Relaxed structures: Ti2Rh2GaAl

In Ti2Rh2GaAl, every Ti atom was replaced by V, Zr, Hf or Ta. Each began in the structure of Ti2Rh2GaAl, and the atoms and the lattice relaxed within its symmetry.

Ti2Rh2GaAl (P-6m2), unstable to distortion according to a learned potential, relaxed in PBEsol (our DFT code):
{"group": "P-6m2", "cell": {"a": 4.373, "c": 5.193}, "sites": [["Al", "1e", "2/3", "1/3", 0], ["Ga", "1d", "1/3", "2/3", 0.5], ["Rh", "1c", "1/3", "2/3", 0], ["Rh", "1f", "2/3", "1/3", 0.5], ["Ti", "2g", 0, 0, 0.2527]]}

Ti2Rh2GaAl (P-6m2), unstable to distortion according to a learned potential, relaxed in optPBE-vdW (VASP):
{"group": "P-6m2", "cell": {"a": 4.431, "c": 5.272}, "sites": [["Al", "1e", "2/3", "1/3", 0], ["Ga", "1d", "1/3", "2/3", 0.5], ["Rh", "1c", "1/3", "2/3", 0], ["Rh", "1f", "2/3", "1/3", 0.5], ["Ti", "2g", 0, 0, 0.2522]]}

Ti2Rh2GaAl (P-6m2), unstable to distortion according to a learned potential, relaxed in HSE06 (our DFT code):
{"group": "P-6m2", "cell": {"a": 4.385, "c": 5.216}, "sites": [["Al", "1e", "2/3", "1/3", 0], ["Ga", "1d", "1/3", "2/3", 0.5], ["Rh", "1c", "1/3", "2/3", 0], ["Rh", "1f", "2/3", "1/3", 0.5], ["Ti", "2g", 0, 0, 0.2524]]}

Ti2Rh2GaAl (P-6m2), unstable to distortion according to a learned potential, relaxed in rev-vdW-DF2 (CP2K):
{"group": "P-6m2", "cell": {"a": 4.411, "c": 5.242}, "sites": [["Al", "1e", "2/3", "1/3", 0], ["Ga", "1d", "1/3", "2/3", 0.5], ["Rh", "1c", "1/3", "2/3", 0], ["Rh", "1f", "2/3", "1/3", 0.5], ["Ti", "2g", 0, 0, 0.2524]]}

V2Rh2GaAl (P-6m2), unstable to distortion according to a learned potential, relaxed in PBEsol (our DFT code):
{"group": "P-6m2", "cell": {"a": 4.329, "c": 4.962}, "sites": [["Al", "1e", "2/3", "1/3", 0], ["Ga", "1d", "1/3", "2/3", 0.5], ["Rh", "1c", "1/3", "2/3", 0], ["Rh", "1f", "2/3", "1/3", 0.5], ["V", "2g", 0, 0, 0.2552]]}

V2Rh2GaAl (P-6m2), unstable to distortion according to a learned potential, relaxed in optPBE-vdW (VASP):
{"group": "P-6m2", "cell": {"a": 4.39, "c": 5.029}, "sites": [["Al", "1e", "2/3", "1/3", 0], ["Ga", "1d", "1/3", "2/3", 0.5], ["Rh", "1c", "1/3", "2/3", 0], ["Rh", "1f", "2/3", "1/3", 0.5], ["V", "2g", 0, 0, 0.2527]]}

V2Rh2GaAl (P-6m2), unstable to distortion according to a learned potential, relaxed in HSE06 (our DFT code):
{"group": "P-6m2", "cell": {"a": 4.348, "c": 4.961}, "sites": [["Al", "1e", "2/3", "1/3", 0], ["Ga", "1d", "1/3", "2/3", 0.5], ["Rh", "1c", "1/3", "2/3", 0], ["Rh", "1f", "2/3", "1/3", 0.5], ["V", "2g", 0, 0, 0.2714]]}

Zr2Rh2GaAl (P-6m2), unstable to distortion according to a learned potential, relaxed in PBEsol (our DFT code):
{"group": "P-6m2", "cell": {"a": 4.476, "c": 5.59}, "sites": [["Al", "1e", "2/3", "1/3", 0], ["Ga", "1d", "1/3", "2/3", 0.5], ["Rh", "1c", "1/3", "2/3", 0], ["Rh", "1f", "2/3", "1/3", 0.5], ["Zr", "2g", 0, 0, 0.253]]}

Zr2Rh2GaAl (P-6m2), unstable to distortion according to a learned potential, relaxed in optPBE-vdW (VASP):
{"group": "P-6m2", "cell": {"a": 4.528, "c": 5.716}, "sites": [["Al", "1e", "2/3", "1/3", 0], ["Ga", "1d", "1/3", "2/3", 0.5], ["Rh", "1c", "1/3", "2/3", 0], ["Rh", "1f", "2/3", "1/3", 0.5], ["Zr", "2g", 0, 0, 0.2525]]}

Zr2Rh2GaAl (P-6m2), unstable to distortion according to a learned potential, relaxed in HSE06 (our DFT code):
{"group": "P-6m2", "cell": {"a": 4.489, "c": 5.634}, "sites": [["Al", "1e", "2/3", "1/3", 0], ["Ga", "1d", "1/3", "2/3", 0.5], ["Rh", "1c", "1/3", "2/3", 0], ["Rh", "1f", "2/3", "1/3", 0.5], ["Zr", "2g", 0, 0, 0.2531]]}

Hf2Rh2GaAl (P-6m2), unstable to distortion according to a learned potential, relaxed in PBEsol (our DFT code):
{"group": "P-6m2", "cell": {"a": 4.427, "c": 5.662}, "sites": [["Al", "1e", "2/3", "1/3", 0], ["Ga", "1d", "1/3", "2/3", 0.5], ["Hf", "2g", 0, 0, 0.2525], ["Rh", "1c", "1/3", "2/3", 0], ["Rh", "1f", "2/3", "1/3", 0.5]]}

Hf2Rh2GaAl (P-6m2), unstable to distortion according to a learned potential, relaxed in optPBE-vdW (VASP):
{"group": "P-6m2", "cell": {"a": 4.465, "c": 5.808}, "sites": [["Al", "1e", "2/3", "1/3", 0], ["Ga", "1d", "1/3", "2/3", 0.5], ["Hf", "2g", 0, 0, 0.2521], ["Rh", "1c", "1/3", "2/3", 0], ["Rh", "1f", "2/3", "1/3", 0.5]]}

Hf2Rh2GaAl (P-6m2), unstable to distortion according to a learned potential, relaxed in HSE06 (our DFT code):
{"group": "P-6m2", "cell": {"a": 4.375, "c": 6.0}, "sites": [["Al", "1e", "2/3", "1/3", 0], ["Ga", "1d", "1/3", "2/3", 0.5], ["Hf", "2g", 0, 0, 0.2518], ["Rh", "1c", "1/3", "2/3", 0], ["Rh", "1f", "2/3", "1/3", 0.5]]}

Ta2Rh2GaAl (P-6m2), relaxed in PBEsol (our DFT code):
{"group": "P-6m2", "cell": {"a": 4.426, "c": 5.277}, "sites": [["Al", "1e", "2/3", "1/3", 0], ["Ga", "1d", "1/3", "2/3", 0.5], ["Rh", "1c", "1/3", "2/3", 0], ["Rh", "1f", "2/3", "1/3", 0.5], ["Ta", "2g", 0, 0, 0.2502]]}

Ta2Rh2GaAl (P-6m2), relaxed in optPBE-vdW (VASP):
{"group": "P-6m2", "cell": {"a": 4.484, "c": 5.356}, "sites": [["Al", "1e", "2/3", "1/3", 0], ["Ga", "1d", "1/3", "2/3", 0.5], ["Rh", "1c", "1/3", "2/3", 0], ["Rh", "1f", "2/3", "1/3", 0.5], ["Ta", "2g", 0, 0, 0.25]]}

Ta2Rh2GaAl (P-6m2), relaxed in HSE06 (our DFT code):
{"group": "P-6m2", "cell": {"a": 4.455, "c": 5.246}, "sites": [["Al", "1e", "2/3", "1/3", 0], ["Ga", "1d", "1/3", "2/3", 0.5], ["Rh", "1c", "1/3", "2/3", 0], ["Rh", "1f", "2/3", "1/3", 0.5], ["Ta", "2g", 0, 0, 0.2503]]}

Ta2Rh2GaAl (P-6m2), relaxed in rev-vdW-DF2 (CP2K):
{"group": "P-6m2", "cell": {"a": 4.459, "c": 5.323}, "sites": [["Al", "1e", "2/3", "1/3", 0], ["Ga", "1d", "1/3", "2/3", 0.5], ["Rh", "1c", "1/3", "2/3", 0], ["Rh", "1f", "2/3", "1/3", 0.5], ["Ta", "2g", 0, 0, 0.25]]}

Hf2Rh2GaAl (P-6m2), held on the lattice of Ti2Rh2GaAl, relaxed in r2SCAN (our DFT code):
{"group": "P-6m2", "cell": {"a": 4.392, "c": 5.233}, "sites": [["Al", "1e", "2/3", "1/3", 0], ["Ga", "1d", "1/3", "2/3", 0.5], ["Hf", "2g", 0, 0, 0.2519], ["Rh", "1c", "1/3", "2/3", 0], ["Rh", "1f", "2/3", "1/3", 0.5]]}

Hf2Rh2GaAl (P-6m2), held on the lattice of Ti2Rh2GaAl, relaxed in PBEsol (our DFT code):
{"group": "P-6m2", "cell": {"a": 4.373, "c": 5.193}, "sites": [["Al", "1e", "2/3", "1/3", 0], ["Ga", "1d", "1/3", "2/3", 0.5], ["Hf", "2g", 0, 0, 0.2518], ["Rh", "1c", "1/3", "2/3", 0], ["Rh", "1f", "2/3", "1/3", 0.5]]}

Hf2Rh2GaAl (P-6m2), held on the lattice of Ti2Rh2GaAl, relaxed in optPBE-vdW (VASP):
{"group": "P-6m2", "cell": {"a": 4.431, "c": 5.272}, "sites": [["Al", "1e", "2/3", "1/3", 0], ["Ga", "1d", "1/3", "2/3", 0.5], ["Hf", "2g", 0, 0, 0.2515], ["Rh", "1c", "1/3", "2/3", 0], ["Rh", "1f", "2/3", "1/3", 0.5]]}

Hf2Rh2GaAl (P-6m2), held on the lattice of Ti2Rh2GaAl, relaxed in HSE06 (our DFT code):
{"group": "P-6m2", "cell": {"a": 4.385, "c": 5.216}, "sites": [["Al", "1e", "2/3", "1/3", 0], ["Ga", "1d", "1/3", "2/3", 0.5], ["Hf", "2g", 0, 0, 0.252], ["Rh", "1c", "1/3", "2/3", 0], ["Rh", "1f", "2/3", "1/3", 0.5]]}
